Relaxed structures: HfTiGe

Superlattices of HfTiGe and ZrTiGe were built with (100) interfaces. Each has n planes of Hf and then n of Zr, and n was varied. Indices refer to the conventional cell of the ordered crystal (P4/nmm). Each stands free: its atoms and lattice relaxed, so the two kinds of layer share one in-plane lattice. The two pure crystals are given unstrained, in the same structure.

HfZrTi2Ge2 (P4mm), 1 + 1 superlattice, relaxed in PBEsol (VASP):
{"group": "P4mm", "cell": {"a": 3.771, "c": 7.35}, "sites": [["Ge", "1a", 0, 0, 0.7394], ["Ge", "1b", 0.5, 0.5, 0.2607], ["Hf", "1b", 0.5, 0.5, 0.642], ["Ti", "2c", 0, 0.5, 0.9993], ["Zr", "1a", 0, 0, 0.3593]]}

HfZrTi2Ge2 (P21/m), 2 + 2 superlattice, relaxed in PBEsol (VASP):
{"group": "P2_1/m", "cell": {"a": 7.346, "b": 3.769, "c": 7.552, "beta": 90.0}, "sites": [["Ge", "2e", 0.2592, 0.75, 0.6264], ["Ge", "2e", 0.2625, 0.75, 0.1236], ["Hf", "2e", 0.358, 0.25, 0.8749], ["Ti", "2e", 0.0006, 0.25, 0.1237], ["Ti", "2e", 0.0008, 0.75, 0.3737], ["Zr", "2e", 0.359, 0.25, 0.3751]]}

ZrTiGe (P4/nmm), relaxed in r2SCAN (VASP):
{"group": "P4/nmm", "origin": 2, "cell": {"a": 3.829, "c": 7.425}, "sites": [["Ge", "2c", 0.25, 0.25, 0.2594], ["Ti", "2a", 0.25, 0.75, 0], ["Zr", "2c", 0.25, 0.25, 0.6432]]}

ZrTiGe (P4/nmm), relaxed in PBEsol (VASP):
{"group": "P4/nmm", "origin": 2, "cell": {"a": 3.786, "c": 7.384}, "sites": [["Ge", "2c", 0.25, 0.25, 0.2596], ["Ti", "2a", 0.25, 0.75, 0], ["Zr", "2c", 0.25, 0.25, 0.6418]]}
